Computed properties of PdNi7Ge7Si (Pm)

The starting structure is that of NiGe (Pnma), with 1/8 of the Ge replaced by Si and 1/8 of the Ni replaced by Pd in one ordered arrangement.

How was it computed?
PBE: plane-wave DFT (VASP), gave the structure
SevenNet-l3i5: machine-learned potential, relaxed for itself

Computing times, on virtual CPUs of a shared server
Method | k-points | One run
PBE (VASP) | 5×8×3 | 3.6 min on 8 CPUs
MS2 (VASP) | 5×8×3 | 7.6 min on 8 CPUs
SevenNet-l3i5 | n/a | 1.1 s on 1 CPU
One run is the wall time to compute the 16-atom cell from scratch, at fixed geometry with those k-points, plus any analysis of its bands, orbitals and charges, which differs between methods.

The density of states is a broadened average over interpolated bands, and can be 20% or more from the value at the Fermi level itself. The properties listed below are for a state with no moment on Ni. The k-mesh alone can make changes of about 3% in the density of states, so its trend here is hardly resolved.

Where are the atoms?
Monoclinic, Pm (No. 6), with a = 5.380 Å, b = 3.510 Å, c = 11.795 Å, β = 90.1°
Si 1b (0.314, 1/2, 0.4549)
Ni 1a (0.498, 0, 0.3502), 1b (0.493, 1/2, 0.1592), 1a (0.019, 0, 0.4081), 1b (0.988, 1/2, 0.1032), 1b (0.495, 1/2, 0.6454), 1a (0.002, 0, 0.9057), 1b (0.000, 1/2, 0.5858)
Ge 1a (0.693, 0, 0.0508), 1a (0.188, 0, 0.2104), 1b (0.809, 1/2, 0.3002), 1a (0.687, 0, 0.5388), 1b (0.296, 1/2, 0.9655), 1a (0.186, 0, 0.6940), 1b (0.828, 1/2, 0.7846)
Pd 1a (0.503, 0, 0.8434)

What does the calculation predict?
Method | Formation energy (eV/atom) | Volume per atom (Å³) | Bulk modulus (GPa) | Density of states within 0.4 eV of E_F (states/eV per atom)
PBE | −0.336 | 13.92 | n/a | 0.35
SevenNet-l3i5 | −0.352 | 13.80 | 141 | n/a

It has no band gap in PBE, and the states at the Fermi level are mainly Ni d.

What is known of its stability?
At 0 K, SevenNet-l3i5 finds no imaginary vibration in a supercell of 64 atoms.